Relaxed structures from a DFT study of Mg on Ge's site in GeO2 (P3121)

They can include metastable forms and reference structures, such as a clean host or a free molecule. Learned potentials proposed many of the starting structures, and made any amorphous part.

A periodic cell (23 Ge, 1 Mg and 48 O atoms, charge +1, net moment 1 μB), relaxed in HSE06:
72
Lattice="-4.9875 -8.6387 0 -9.9751 0 0 0 0 -11.3487" pbc="T T T"
Ge -8.611 -6.286 -11.329
O -4.583 -4.406 -11.228
O -1.576 -0.428 -10.896
O -9.111 -4.718 -10.798
O -11.221 -3.076 -10.079
O -8.661 -7.387 -9.978
O -6.081 -3.066 -9.879
O -4.25 -6.358 -9.835
O -11.963 -8.14 -9.527
Ge -10.118 -4.259 -9.452
Ge -2.605 -0.041 -9.542
Ge -5.131 -4.56 -9.403
O -11.159 -5.589 -8.992
O -3.593 -1.319 -8.95
O -9.056 -1.335 -8.858
Mg -14.128 -8.109 -8.827
O -6.466 -5.376 -8.634
O -6.423 -8.139 -8.323
O -11.986 -8.013 -8.21
O -3.961 -4.035 -8.228
O -9.214 -3.969 -8.006
Ge -11.017 -6.555 -7.592
Ge -3.512 -2.46 -7.633
Ge -8.643 -2.355 -7.581
Ge -6.241 -6.62 -7.463
O -4.533 -6.959 -7.082
O -1.887 -2.652 -7.051
O -6.968 -2.557 -7.11
O -9.437 -6.971 -7.042
O -4.433 -1.832 -6.299
O -11.953 -6.118 -6.21
O -9.385 -1.808 -6.065
O -7.016 -6.19 -6.002
Ge -13.583 -6.377 -5.678
Ge -11.054 -1.975 -5.663
Ge -6.075 -1.993 -5.747
Ge -8.703 -6.303 -5.592
O -1.741 -0.406 -5.262
O -4.249 -4.845 -5.214
O -6.602 -0.434 -5.157
O -9.343 -4.77 -5.146
O -13.716 -7.487 -4.356
O -6.195 -3.057 -4.368
O -8.838 -7.392 -4.256
O -11.27 -2.987 -4.252
Ge -2.721 -0.018 -3.879
Ge -5.185 -4.348 -3.829
Ge -7.627 -0.084 -3.787
Ge -10.266 -4.306 -3.737
O -3.687 -1.371 -3.402
O -6.241 -5.607 -3.266
O -11.316 -5.592 -3.217
O -8.547 -1.447 -3.244
O -6.737 -8.26 -2.488
O -4.122 -3.933 -2.499
O -11.747 -8.212 -2.364
O -9.204 -3.991 -2.397
Ge -3.436 -2.388 -2.033
Ge -11.173 -6.66 -1.852
Ge -6.156 -6.728 -1.946
Ge -8.461 -2.51 -1.875
O -1.818 -2.595 -1.459
O -4.512 -6.943 -1.397
O -6.835 -2.947 -1.407
O -9.553 -6.913 -1.295
O -4.401 -1.777 -0.688
O -6.976 -6.099 -0.544
O -12.068 -5.994 -0.485
O -9.283 -1.786 -0.523
Ge -5.636 -2.877 -0.182
Ge -3.78 -6.012 -0.139
Ge -10.942 -1.984 -0.054

A periodic cell (23 Ge, 1 Mg and 48 O atoms), relaxed in HSE06:
72
Lattice="-4.9875 -8.6387 0 -9.9751 0 0 0 0 -11.3487" pbc="T T T"
Ge -8.609 -6.292 -11.336
O -4.361 -4.356 -11.145
Ge -6.366 -2.147 -11.093
O -9.201 -4.729 -10.87
O -1.82 -0.409 -10.808
O -7.34 -0.839 -10.195
O -11.185 -3.005 -9.974
O -8.755 -7.313 -9.927
O -4.071 -6.49 -9.912
O -6.272 -3.236 -9.783
Ge -5.087 -4.564 -9.522
Ge -10.152 -4.31 -9.469
Ge -7.752 -8.631 -9.41
O -8.429 -1.266 -9.326
O -3.777 -1.299 -8.895
Mg -13.335 -7.886 -8.828
O -11.098 -5.601 -8.848
O -6.332 -5.574 -8.8
O -4.054 -4.035 -8.2
O -9.057 -3.821 -8.201
O -6.621 -8.263 -8.118
O -11.756 -8.125 -7.841
Ge -8.354 -2.315 -7.774
Ge -3.553 -2.478 -7.627
Ge -10.966 -6.689 -7.466
Ge -6.082 -6.711 -7.533
O -1.877 -2.621 -7.184
O -4.363 -6.953 -7.148
O -6.806 -2.533 -7.09
O -9.294 -6.891 -7.004
O -9.397 -1.519 -6.592
O -4.325 -1.896 -6.168
O -6.797 -6.185 -6.052
O -11.847 -5.893 -6.139
Ge -10.961 -1.927 -5.866
Ge -13.473 -6.303 -5.708
Ge -5.983 -1.954 -5.669
Ge -8.464 -6.343 -5.586
O -1.709 -0.497 -5.179
O -9.033 -4.78 -5.104
O -4.242 -4.841 -5.144
O -6.496 -0.425 -5.042
O -11.04 -3.005 -4.499
O -13.67 -7.462 -4.425
O -6.278 -3.093 -4.386
O -8.679 -7.434 -4.255
Ge -10.169 -4.355 -3.864
Ge -5.281 -4.391 -3.818
Ge -2.69 -0.135 -3.77
Ge -7.628 -0.042 -3.776
O -11.213 -5.651 -3.343
O -6.33 -5.67 -3.282
O -8.627 -1.391 -3.331
O -3.821 -1.311 -3.177
O -6.646 -8.324 -2.432
O -9.35 -3.916 -2.394
O -4.397 -3.876 -2.411
O -11.785 -8.184 -2.33
Ge -6.127 -6.746 -1.924
Ge -11.109 -6.638 -1.906
Ge -8.717 -2.383 -1.901
Ge -3.916 -2.334 -1.755
O -4.452 -6.826 -1.46
O -9.497 -6.94 -1.339
O -7.183 -2.709 -1.171
O -2.288 -2.631 -1.228
O -9.681 -1.619 -0.684
O -11.968 -5.935 -0.559
O -6.964 -6.137 -0.521
O -4.871 -1.573 -0.475
Ge -3.687 -5.936 -0.166
Ge -1.262 -1.955 -0.011

A periodic cell (23 Ge, 1 Mg and 48 O atoms, charge -1, net moment 1 μB), relaxed in HSE06:
72
Lattice="-4.9875 -8.6387 0 -9.9751 0 0 0 0 -11.3487" pbc="T T T"
Ge -3.705 -6.172 -11.331
Ge -11.062 -2.013 -11.288
Ge -6.069 -1.842 -11.33
O -4.292 -4.558 -10.926
O -9.221 -4.746 -10.798
O -1.698 -0.46 -10.817
O -6.656 -0.287 -10.816
O -8.684 -7.347 -9.992
O -14.01 -7.135 -10.001
O -11.284 -3.124 -9.969
O -6.238 -2.897 -9.956
Mg -13.039 -8.633 -9.46
Ge -7.651 -8.631 -9.454
Ge -5.229 -4.237 -9.497
Ge -10.216 -4.382 -9.407
O -11.227 -5.72 -8.947
O -6.297 -5.494 -8.931
O -9.018 -1.485 -8.896
O -3.691 -1.279 -8.912
O -11.644 -8.33 -8.096
O -6.684 -8.162 -8.092
O -4.231 -3.879 -8.107
O -9.277 -4.066 -7.978
Ge -11.055 -6.773 -7.573
Ge -6.072 -6.611 -7.618
Ge -8.688 -2.453 -7.571
Ge -3.619 -2.356 -7.552
O -4.44 -6.86 -7.08
O -9.408 -6.946 -7.039
O -7.022 -2.671 -7.037
O -2.002 -2.631 -6.983
O -11.91 -6.115 -6.19
O -6.92 -6.025 -6.201
O -4.518 -1.7 -6.213
O -9.439 -1.863 -6.082
Ge -13.567 -6.265 -5.687
Ge -8.559 -6.264 -5.684
Ge -6.167 -1.958 -5.718
Ge -11.091 -1.999 -5.622
O -4.181 -4.719 -5.152
O -6.765 -0.419 -5.161
O -9.199 -4.752 -5.122
O -1.711 -0.441 -5.135
O -13.756 -7.345 -4.331
O -8.704 -7.336 -4.315
O -6.229 -2.989 -4.31
O -11.252 -3.061 -4.246
Ge -12.729 -8.634 -3.779
Ge -7.691 -8.635 -3.779
Ge -10.188 -4.342 -3.751
Ge -5.201 -4.286 -3.801
O -6.264 -5.57 -3.309
O -11.217 -5.64 -3.244
O -8.763 -1.288 -3.226
O -3.709 -1.302 -3.248
O -11.755 -8.208 -2.398
O -6.707 -8.185 -2.418
O -9.169 -3.908 -2.4
O -4.214 -3.878 -2.429
Ge -6.106 -6.629 -1.931
Ge -8.575 -2.364 -1.865
Ge -3.572 -2.365 -1.871
Ge -11.158 -6.671 -1.836
O -4.456 -6.769 -1.468
O -1.934 -2.608 -1.352
O -6.92 -2.518 -1.359
O -9.509 -6.927 -1.343
O -6.994 -5.997 -0.57
O -12.014 -5.957 -0.517
O -9.429 -1.765 -0.477
O -4.421 -1.676 -0.521
Ge -8.611 -6.271 -0.004

A periodic cell (23 Ge, 1 Mg and 48 O atoms, charge -2), relaxed in HSE06:
72
Lattice="-4.9875 -8.6387 0 -9.9751 0 0 0 0 -11.3487" pbc="T T T"
Ge -8.617 -6.274 -11.347
Ge -3.706 -6.218 -11.276
Ge -11.052 -2.042 -11.278
O -6.735 -0.243 -10.993
O -4.288 -4.592 -10.915
O -9.242 -4.767 -10.768
O -1.681 -0.48 -10.814
O -8.662 -7.348 -9.987
O -11.288 -3.152 -9.96
O -6.243 -2.863 -10.012
O -13.988 -7.18 -9.943
Mg -12.853 -8.63 -9.458
Ge -7.627 -8.628 -9.455
Ge -5.251 -4.187 -9.528
Ge -10.24 -4.423 -9.366
O -8.959 -1.474 -8.981
O -11.239 -5.746 -8.889
O -6.305 -5.454 -8.934
O -3.659 -1.279 -8.917
O -6.663 -8.137 -8.101
O -4.252 -3.85 -8.125
O -9.283 -4.032 -7.97
O -11.736 -8.365 -7.918
Ge -6.061 -6.577 -7.63
Ge -8.671 -2.413 -7.628
Ge -3.615 -2.347 -7.553
Ge -11.118 -6.863 -7.522
O -4.442 -6.811 -7.066
O -7.023 -2.679 -7.052
O -9.426 -6.945 -7.037
O -1.998 -2.625 -6.986
O -6.93 -6.019 -6.211
O -4.513 -1.694 -6.213
O -11.896 -6.054 -6.141
O -9.428 -1.825 -6.134
Ge -6.177 -1.926 -5.752
Ge -8.57 -6.272 -5.702
Ge -13.549 -6.243 -5.675
Ge -11.063 -2.011 -5.631
O -9.195 -4.769 -5.1
O -4.181 -4.7 -5.144
O -1.69 -0.459 -5.13
O -6.751 -0.41 -5.132
O -13.772 -7.341 -4.33
O -8.683 -7.343 -4.322
O -11.226 -3.075 -4.261
O -6.238 -2.977 -4.346
Ge -12.749 -8.637 -3.784
Ge -5.212 -4.26 -3.809
Ge -2.688 -0.002 -3.782
Ge -10.196 -4.377 -3.736
O -6.253 -5.559 -3.3
O -11.234 -5.65 -3.201
O -8.779 -1.3 -3.241
O -3.683 -1.312 -3.249
O -11.749 -8.22 -2.428
O -6.698 -8.173 -2.422
O -9.173 -3.929 -2.397
O -4.223 -3.87 -2.437
Ge -6.095 -6.62 -1.925
Ge -8.564 -2.382 -1.881
Ge -3.584 -2.365 -1.854
Ge -11.18 -6.708 -1.796
O -4.457 -6.786 -1.431
O -6.914 -2.57 -1.405
O -9.513 -6.926 -1.338
O -1.948 -2.623 -1.337
O -7 -6.002 -0.568
O -12.029 -5.961 -0.496
O -9.44 -1.794 -0.503
O -4.439 -1.671 -0.529
Ge -6.128 -1.752 -0.035

A periodic cell (23 Ge, 1 Mg and 48 O atoms, charge -1, net moment 1 μB), relaxed in HSE06:
72
Lattice="-4.9875 -8.6387 0 -9.9751 0 0 0 0 -11.3487" pbc="T T T"
Ge -3.704 -6.171 -11.328
Ge -11.078 -2.006 -11.308
Ge -6.083 -1.778 -11.301
O -4.286 -4.556 -10.935
O -9.204 -4.734 -10.803
O -1.705 -0.454 -10.819
O -6.662 -0.257 -10.795
O -8.684 -7.33 -9.974
O -14.014 -7.113 -9.979
O -11.282 -3.119 -9.983
O -6.231 -2.886 -9.954
Ge -7.661 -8.633 -9.456
Ge -5.229 -4.225 -9.512
Mg -8.076 -0.015 -9.53
Ge -10.202 -4.361 -9.421
O -11.215 -5.704 -8.959
O -6.302 -5.476 -8.93
O -9.009 -1.494 -8.895
O -3.697 -1.28 -8.907
O -11.679 -8.294 -8.123
O -6.684 -8.162 -8.101
O -4.218 -3.889 -8.119
O -9.28 -4.062 -7.978
Ge -11.05 -6.728 -7.577
Ge -6.078 -6.607 -7.633
Ge -8.681 -2.456 -7.562
Ge -3.612 -2.368 -7.553
O -4.451 -6.874 -7.082
O -9.421 -6.96 -7.033
O -7.013 -2.662 -7.043
O -1.992 -2.635 -6.986
O -11.927 -6.138 -6.193
O -6.927 -6.035 -6.209
O -4.513 -1.721 -6.211
O -9.433 -1.859 -6.083
Ge -13.587 -6.274 -5.689
Ge -8.559 -6.276 -5.679
Ge -6.158 -1.978 -5.707
Ge -11.086 -2.004 -5.62
O -4.184 -4.724 -5.152
O -6.766 -0.435 -5.172
O -9.203 -4.764 -5.121
O -1.718 -0.451 -5.135
O -13.752 -7.35 -4.331
O -8.705 -7.348 -4.313
O -6.236 -3.01 -4.306
O -11.235 -3.062 -4.244
Ge -5.198 -4.3 -3.792
Ge -7.732 0.001 -3.785
Ge -2.709 -0.012 -3.774
Ge -10.172 -4.339 -3.737
O -6.249 -5.595 -3.308
O -3.72 -1.316 -3.253
O -11.206 -5.632 -3.232
O -8.746 -1.294 -3.229
O -11.736 -8.206 -2.417
O -6.714 -8.2 -2.412
O -9.151 -3.905 -2.392
O -4.223 -3.884 -2.419
Ge -6.102 -6.649 -1.925
Ge -8.559 -2.356 -1.856
Ge -3.603 -2.362 -1.856
Ge -11.155 -6.675 -1.831
O -4.451 -6.793 -1.456
O -1.955 -2.604 -1.36
O -9.503 -6.918 -1.338
O -6.916 -2.5 -1.336
O -6.983 -6.015 -0.562
O -12.015 -5.962 -0.515
O -9.444 -1.75 -0.485
O -4.426 -1.654 -0.51
Ge -8.605 -6.268 0

A periodic cell (23 Ge, 1 Mg and 48 O atoms, charge +3, net moment 1 μB), relaxed in DD-RSH-CAM:
72
Lattice="-4.9875 -8.6387 0 -9.9751 0 0 0 0 -11.3487" pbc="T T T"
Ge -11.096 -2.116 -11.291
O -9.205 -4.807 -10.78
O -4.105 -4.632 -10.833
O -1.734 -0.597 -10.768
O -6.621 -0.32 -10.845
O -6.357 -3.044 -10.179
O -8.722 -7.441 -10.107
O -11.198 -3.158 -9.918
Mg -10.442 -8.338 -9.585
Ge -5.274 -4.227 -9.629
Ge -7.59 -8.619 -9.459
Ge -10.197 -4.45 -9.438
O -8.985 -1.043 -9.384
O -6.149 -5.598 -9.07
O -11.056 -5.906 -8.978
O -3.907 -0.973 -8.841
O -8.83 -0.396 -8.432
O -4.36 -3.705 -8.266
O -6.683 -8.088 -8.127
O -9.251 -4.16 -8.026
O -11.459 -8.268 -7.838
Ge -6.055 -6.555 -7.657
Ge -3.816 -2.239 -7.619
Ge -11.121 -6.569 -7.386
O -4.468 -6.708 -7.05
O -2.194 -2.448 -7.112
O -9.532 -6.931 -6.872
Ge -8.74 -3.341 -6.643
O -7.098 -2.959 -6.612
O -6.992 -5.944 -6.331
O -4.693 -1.644 -6.277
O -12.044 -5.805 -6.207
O -9.647 -1.997 -6.153
Ge -8.503 -6.32 -5.659
Ge -1.335 -1.977 -5.711
Ge -3.672 -6.148 -5.647
Ge -6.183 -1.972 -5.52
O -9.125 -4.625 -5.328
O -6.904 -0.479 -5.136
O -1.812 -0.442 -5.146
O -4.252 -4.655 -5.033
O -11.397 -3.138 -4.428
O -13.733 -7.244 -4.341
O -8.594 -7.256 -4.245
O -6.05 -2.859 -4.045
Ge -10.234 -4.254 -3.884
Ge -12.811 -8.583 -3.785
Ge -2.715 -0.017 -3.754
Ge -5.249 -4.31 -3.697
O -10.943 -5.755 -3.555
O -6.319 -5.559 -3.259
O -3.683 -1.345 -3.235
O -8.88 -1.167 -3.22
O -9.202 -3.812 -2.618
O -11.769 -8.133 -2.498
O -6.723 -8.23 -2.414
O -4.174 -4.002 -2.24
Ge -11.066 -6.646 -2.073
Ge -8.662 -2.309 -1.953
Ge -6.183 -6.684 -1.95
Ge -3.624 -2.29 -1.812
O -4.526 -6.683 -1.502
O -7.037 -2.486 -1.475
O -9.544 -6.912 -1.346
O -2.061 -2.698 -1.269
O -11.996 -5.642 -1.014
Ge -3.68 -5.313 -0.957
O -7.005 -6.086 -0.571
O -9.524 -1.906 -0.536
O -4.561 -1.778 -0.519
Ge -8.616 -6.269 -0.065
Ge -6.264 -1.837 -0.08

A periodic cell (23 Ge, 1 Mg and 48 O atoms, charge +2), relaxed in DD-RSH-CAM:
72
Lattice="-4.9875 -8.6387 0 -9.9751 0 0 0 0 -11.3487" pbc="T T T"
Ge -8.67 -6.295 -11.343
O -4.661 -4.551 -10.91
O -1.56 -0.473 -10.937
O -9.173 -4.774 -10.764
O -8.591 -7.398 -10.019
O -13.607 -6.996 -9.968
O -11.095 -2.985 -10.032
O -6.161 -2.826 -9.988
O -12.336 -7.589 -9.857
Ge -2.545 -0.033 -9.604
Ge -10.079 -4.215 -9.416
Ge -5.323 -4.103 -9.208
O -11.238 -5.379 -8.905
O -3.479 -1.25 -8.872
O -6.28 -5.418 -8.765
O -8.92 -1.42 -8.753
Mg -14.247 -8.297 -8.507
O -12.187 -7.793 -8.5
O -6.357 -8.069 -8.425
O -4.081 -3.812 -8.111
O -9.069 -4.023 -8.041
Ge -11.207 -6.52 -7.667
Ge -6.257 -6.589 -7.515
Ge -8.534 -2.463 -7.509
Ge -3.439 -2.307 -7.522
O -9.674 -7.028 -7.1
O -4.62 -6.932 -7.008
O -6.863 -2.632 -7.043
O -1.854 -2.615 -6.975
O -12.079 -6.171 -6.247
O -7.203 -6.203 -6.196
O -4.401 -1.711 -6.236
O -9.322 -1.904 -6.05
Ge -8.844 -6.414 -5.709
Ge -6.012 -1.976 -5.688
Ge -13.644 -6.39 -5.617
Ge -10.967 -2.011 -5.605
O -9.4 -4.89 -5.195
O -1.642 -0.461 -5.21
O -4.249 -4.871 -5.121
O -6.651 -0.476 -5.134
O -13.735 -7.539 -4.36
O -8.815 -7.507 -4.392
O -6.087 -3.021 -4.325
O -11.177 -3.028 -4.236
Ge -2.685 -0.049 -3.903
Ge -10.214 -4.369 -3.771
Ge -5.17 -4.343 -3.767
Ge -7.646 -0.099 -3.775
O -3.573 -1.417 -3.368
O -11.258 -5.628 -3.262
O -6.208 -5.604 -3.266
O -8.489 -1.482 -3.224
O -6.776 -8.199 -2.518
O -9.142 -4.034 -2.473
O -11.835 -8.152 -2.366
O -4.163 -3.934 -2.403
Ge -3.355 -2.432 -2.024
Ge -6.219 -6.695 -1.947
Ge -11.221 -6.632 -1.878
Ge -8.434 -2.577 -1.911
O -6.817 -3.039 -1.441
O -1.776 -2.638 -1.423
O -4.632 -6.867 -1.288
O -9.672 -6.93 -1.226
O -4.33 -1.928 -0.663
O -7.094 -6.061 -0.621
O -12.144 -5.808 -0.644
O -9.247 -1.88 -0.571
Ge -5.62 -2.946 -0.267
Ge -3.765 -5.994 -0.131
Ge -10.88 -2 -0.068

A periodic cell (23 Ge, 1 Mg and 48 O atoms, charge +1, net moment 1 μB), relaxed in DD-RSH-CAM:
72
Lattice="-4.9875 -8.6387 0 -9.9751 0 0 0 0 -11.3487" pbc="T T T"
Ge -8.635 -6.306 -11.326
O -4.648 -4.458 -11.253
O -1.58 -0.475 -10.893
O -9.107 -4.768 -10.758
O -11.156 -3.074 -10.102
O -8.604 -7.413 -10.009
O -6.023 -3.072 -9.889
O -4.233 -6.322 -9.83
O -11.89 -8.087 -9.537
Ge -2.555 -0.034 -9.548
Ge -5.106 -4.548 -9.41
Ge -10.092 -4.247 -9.449
O -11.111 -5.546 -8.947
O -3.504 -1.285 -8.903
Mg -14.086 -8.027 -8.764
O -9.012 -1.223 -8.785
O -6.403 -5.332 -8.595
O -6.398 -8.07 -8.368
O -3.928 -3.986 -8.295
O -12.008 -7.924 -8.237
O -9.194 -3.878 -8.052
Ge -11.048 -6.528 -7.58
Ge -3.498 -2.452 -7.641
Ge -8.645 -2.304 -7.569
Ge -6.236 -6.598 -7.472
O -4.555 -6.924 -7.06
O -7.003 -2.505 -7.072
O -9.499 -6.949 -7.018
O -1.919 -2.665 -7.009
O -4.462 -1.874 -6.343
O -12.002 -6.114 -6.231
O -9.421 -1.846 -6.073
O -7.062 -6.234 -6.045
Ge -13.595 -6.393 -5.671
Ge -11.062 -2.012 -5.655
Ge -6.065 -2.004 -5.742
Ge -8.718 -6.341 -5.598
O -4.271 -4.903 -5.179
O -1.747 -0.472 -5.238
O -9.358 -4.844 -5.115
O -6.569 -0.478 -5.111
O -13.675 -7.535 -4.405
O -6.147 -3.077 -4.395
O -8.804 -7.441 -4.297
O -11.229 -3.019 -4.264
Ge -2.711 -0.045 -3.885
Ge -5.181 -4.359 -3.826
Ge -7.602 -0.093 -3.788
Ge -10.25 -4.322 -3.735
O -3.65 -1.374 -3.372
O -11.288 -5.57 -3.179
O -6.21 -5.602 -3.249
O -8.474 -1.449 -3.22
O -6.748 -8.229 -2.528
O -4.129 -3.919 -2.526
O -11.777 -8.153 -2.388
O -9.192 -3.965 -2.436
Ge -6.187 -6.725 -1.956
Ge -3.446 -2.405 -2.035
Ge -8.454 -2.52 -1.882
Ge -11.214 -6.637 -1.838
O -4.586 -6.945 -1.358
O -6.873 -2.968 -1.36
O -1.859 -2.596 -1.433
O -9.637 -6.891 -1.234
O -4.437 -1.849 -0.719
O -7.049 -6.119 -0.603
O -9.322 -1.826 -0.575
O -12.152 -5.996 -0.522
Ge -5.649 -2.927 -0.189
Ge -3.833 -6.025 -0.14
Ge -10.95 -1.998 -0.071

A periodic cell (23 Ge, 1 Mg and 48 O atoms, charge -2), relaxed in DD-RSH-CAM:
72
Lattice="-4.9875 -8.6387 0 -9.9751 0 0 0 0 -11.3487" pbc="T T T"
Ge -8.629 -6.292 -11.345
Ge -3.706 -6.23 -11.287
Ge -11.062 -2.056 -11.282
O -6.743 -0.303 -10.985
O -4.285 -4.634 -10.896
O -1.683 -0.529 -10.782
O -9.234 -4.818 -10.732
O -8.619 -7.379 -10.025
O -13.944 -7.194 -9.968
O -11.233 -3.163 -9.984
O -6.203 -2.904 -10.043
Mg -12.83 -8.63 -9.456
Ge -7.606 -8.63 -9.454
Ge -5.227 -4.204 -9.53
Ge -10.215 -4.411 -9.366
O -8.925 -1.453 -8.952
O -11.199 -5.708 -8.858
O -6.252 -5.447 -8.913
O -3.621 -1.247 -8.877
O -4.245 -3.803 -8.163
O -6.663 -8.091 -8.132
O -9.276 -3.991 -7.994
O -11.741 -8.308 -7.925
Ge -6.072 -6.565 -7.624
Ge -8.676 -2.4 -7.618
Ge -3.631 -2.33 -7.555
Ge -11.126 -6.826 -7.522
O -9.469 -6.91 -7.004
O -4.488 -6.785 -7.029
O -7.063 -2.651 -7.016
O -2.051 -2.604 -6.949
O -11.936 -6.056 -6.168
O -6.977 -6.034 -6.248
O -9.478 -1.853 -6.161
O -4.556 -1.716 -6.247
Ge -13.556 -6.258 -5.677
Ge -8.582 -6.282 -5.697
Ge -6.182 -1.946 -5.741
Ge -11.082 -2.025 -5.635
O -9.193 -4.811 -5.069
O -4.184 -4.753 -5.107
O -6.753 -0.466 -5.097
O -1.687 -0.502 -5.095
O -13.728 -7.366 -4.363
O -8.64 -7.37 -4.358
O -6.194 -3.009 -4.377
O -11.196 -3.093 -4.291
Ge -12.73 -8.635 -3.782
Ge -5.196 -4.271 -3.806
Ge -2.667 0 -3.78
Ge -10.18 -4.363 -3.743
O -6.223 -5.537 -3.27
O -11.189 -5.616 -3.171
O -8.734 -1.273 -3.204
O -3.641 -1.282 -3.211
O -11.749 -8.162 -2.461
O -6.692 -8.127 -2.457
O -4.217 -3.828 -2.47
O -9.175 -3.877 -2.437
Ge -6.111 -6.603 -1.922
Ge -8.57 -2.368 -1.878
Ge -3.595 -2.354 -1.858
Ge -11.183 -6.685 -1.81
O -4.504 -6.76 -1.403
O -6.952 -2.569 -1.379
O -9.555 -6.906 -1.304
O -1.993 -2.606 -1.301
O -7.051 -6.022 -0.606
O -4.481 -1.708 -0.56
O -12.065 -5.985 -0.533
O -9.483 -1.825 -0.537
Ge -6.136 -1.79 -0.034

A periodic cell (23 Ge, 1 Mg and 48 O atoms, charge -1, net moment 1 μB), relaxed in DD-RSH-CAM:
72
Lattice="-4.9875 -8.6387 0 -9.9751 0 0 0 0 -11.3487" pbc="T T T"
Ge -8.618 -6.298 -11.347
Ge -3.7 -6.191 -11.33
Ge -11.081 -2.021 -11.32
O -4.279 -4.605 -10.921
O -6.674 -0.315 -10.885
O -9.202 -4.794 -10.767
O -1.708 -0.507 -10.791
O -8.645 -7.361 -10.002
O -13.95 -7.136 -9.99
O -11.218 -3.122 -10.005
O -6.201 -2.915 -10.012
Mg -8.014 -0.042 -9.609
Ge -7.635 -8.631 -9.455
Ge -5.211 -4.218 -9.532
Ge -10.178 -4.353 -9.425
O -11.181 -5.666 -8.914
O -6.233 -5.465 -8.921
O -8.953 -1.442 -8.856
O -3.659 -1.236 -8.859
O -4.211 -3.832 -8.171
O -6.68 -8.107 -8.133
O -11.701 -8.206 -8.026
O -9.281 -4.012 -8.002
Ge -6.074 -6.587 -7.639
Ge -8.687 -2.436 -7.558
Ge -3.628 -2.349 -7.556
Ge -11.058 -6.617 -7.509
O -9.465 -6.901 -6.981
O -4.486 -6.837 -7.038
O -7.054 -2.64 -7.01
O -2.046 -2.616 -6.949
O -6.959 -6.034 -6.254
O -11.99 -6.091 -6.18
O -4.563 -1.738 -6.247
O -9.479 -1.899 -6.106
Ge -8.545 -6.274 -5.662
Ge -3.646 -6.272 -5.661
Ge -6.173 -1.983 -5.704
Ge -11.102 -2.032 -5.617
O -9.205 -4.806 -5.083
O -4.217 -4.759 -5.11
O -6.781 -0.473 -5.147
O -1.706 -0.504 -5.098
O -13.728 -7.379 -4.355
O -8.639 -7.373 -4.347
O -11.219 -3.103 -4.275
O -6.21 -3.024 -4.337
Ge -5.21 -4.294 -3.78
Ge -7.728 -0.007 -3.786
Ge -2.677 -0.02 -3.769
Ge -10.17 -4.347 -3.731
O -6.236 -5.571 -3.272
O -11.165 -5.624 -3.191
O -8.716 -1.276 -3.199
O -3.67 -1.296 -3.22
O -11.726 -8.17 -2.472
O -4.22 -3.851 -2.457
O -6.697 -8.161 -2.443
O -9.163 -3.864 -2.427
Ge -6.114 -6.635 -1.919
Ge -8.56 -2.356 -1.862
Ge -3.601 -2.366 -1.865
Ge -11.161 -6.686 -1.828
O -4.494 -6.769 -1.424
O -9.54 -6.912 -1.305
O -1.985 -2.602 -1.333
O -6.949 -2.546 -1.343
O -7.03 -6.051 -0.589
O -12.048 -5.992 -0.547
O -9.479 -1.784 -0.525
O -4.459 -1.72 -0.547
Ge -6.101 -1.805 0.001

A periodic cell (24 Ge and 48 O atoms), relaxed in HSE06:
72
Lattice="-4.9875 -8.6387 0 -9.9751 0 0 0 0 -11.3487" pbc="T T T"
O -4.276 -4.746 -10.859
O -9.22 -4.755 -10.827
O -6.746 -0.423 -10.85
O -1.738 -0.425 -10.833
O -8.766 -7.373 -9.991
O -13.722 -7.331 -9.969
O -11.242 -3.035 -9.994
O -6.244 -3.008 -9.953
Ge -10.218 -4.331 -9.463
Ge -5.234 -4.334 -9.467
Ge -7.716 -0.008 -9.462
Ge -2.736 -0.018 -9.464
O -11.237 -5.636 -8.942
O -6.264 -5.63 -8.941
O -8.741 -1.31 -8.939
O -3.743 -1.332 -8.945
O -11.699 -8.244 -8.098
O -6.737 -8.233 -8.093
O -9.232 -3.912 -8.09
O -4.223 -3.939 -8.106
Ge -11.093 -6.704 -7.574
Ge -6.115 -6.7 -7.575
Ge -8.612 -2.379 -7.569
Ge -3.613 -2.401 -7.578
O -9.45 -6.918 -7.059
O -4.472 -6.938 -7.068
O -1.976 -2.639 -7.052
O -6.976 -2.626 -7.041
O -11.953 -6.073 -6.197
O -6.959 -6.054 -6.193
O -4.471 -1.76 -6.205
O -9.468 -1.727 -6.198
Ge -13.595 -6.306 -5.686
Ge -8.602 -6.278 -5.681
Ge -11.105 -1.976 -5.679
Ge -6.108 -1.982 -5.677
O -4.234 -4.77 -5.163
O -9.217 -4.74 -5.158
O -6.705 -0.439 -5.15
O -1.764 -0.442 -5.169
O -13.742 -7.386 -4.327
O -8.743 -7.344 -4.31
O -11.242 -3.038 -4.304
O -6.243 -3.049 -4.306
Ge -5.219 -4.352 -3.789
Ge -10.218 -4.343 -3.789
Ge -7.717 -0.033 -3.792
Ge -2.746 -0.019 -3.796
O -11.236 -5.658 -3.288
O -6.247 -5.645 -3.259
O -8.72 -1.355 -3.283
O -3.78 -1.31 -3.269
O -6.737 -8.252 -2.426
O -11.746 -8.241 -2.403
O -9.243 -3.934 -2.404
O -4.218 -3.927 -2.429
Ge -11.117 -6.704 -1.899
Ge -6.122 -6.719 -1.894
Ge -8.608 -2.4 -1.894
Ge -3.629 -2.383 -1.904
O -4.486 -6.962 -1.367
O -9.478 -6.937 -1.378
O -6.979 -2.657 -1.356
O -1.988 -2.604 -1.385
O -6.98 -6.075 -0.522
O -11.973 -6.034 -0.537
O -9.47 -1.73 -0.536
O -4.489 -1.749 -0.528
Ge -8.621 -6.298 -0.004
Ge -3.633 -6.284 -0.008
Ge -11.107 -1.962 -0.013
Ge -6.125 -1.969 0
